Computed properties of GaAl5P4N2 (Cm)

This crystal was built from GaAl5P4As2 (Cm; itself made from AlP by substitution) by replacing As by N.

Method
The geometry is from r2SCAN (VASP, 520 eV cutoff) under symmetry constraints. Single-point runs followed with the hybrid HSE06@PBE (GPAW). Values from PBEsol (Quantum ESPRESSO) follow a separate relaxation.

Computing times, on virtual CPUs of a shared Intel Xeon server
Method | k-points | One run
r2SCAN (VASP) | 6×6×3 | not given
PBEsol (Quantum ESPRESSO) | 6×6×3 | 2.6 min on 4 CPUs
rSCAN (VASP) | 6×6×3 | not given
HSE06@PBE (GPAW) | 4×4×2 | not given
One run is the wall time to compute the 12-atom cell from scratch, at fixed geometry with those k-points, plus any analysis of its bands, orbitals and charges, which differs between methods.

The formation energy's elemental references include orthorhombic P.

Properties
Band gap (eV): r2SCAN gives 0.60, HSE06@PBE gives 1.03, PBEsol gives 0.15
Formation energy (eV/atom): r2SCAN gives −0.733, PBEsol gives −0.600
Volume per atom (Å³): r2SCAN gives 16.64, PBEsol gives 16.57
Harmonic-mean electron mass (m_e): r2SCAN gives 0.222

In r2SCAN the gap is indirect; the valence edge is mainly P p; the conduction edge is mainly Ga s and N s.

Stability
At 0 K, the machine-learned potential PET-OMAD-S+D3(BJ) finds no imaginary vibration in a supercell of 48 atoms.

Structure
data_GaAl5P4N2
_symmetry_space_group_name_H-M 'Cm'
_symmetry_Int_Tables_number 8
_cell_length_a 13.401
_cell_length_b 3.617
_cell_length_c 8.564
_cell_angle_alpha 90
_cell_angle_beta 105.89
_cell_angle_gamma 90
loop_
_atom_site_label
_atom_site_fract_x
_atom_site_fract_y
_atom_site_fract_z
Al1 0.28 0 0.0651
Al2 0.1982 0 0.4745
Al3 0.5965 0 0.7065
Al4 0.5507 0 0.0628
Al5 0.9598 0 0.4092
P1 0.7665 0 0.8932
P2 0.1471 0 0.1833
P3 0.4427 0 0.2393
P4 0.8138 0 0.5167
Ga1 0.9101 0 0.7845
N1 0.0873 0 0.5822
N2 0.4972 0 0.8327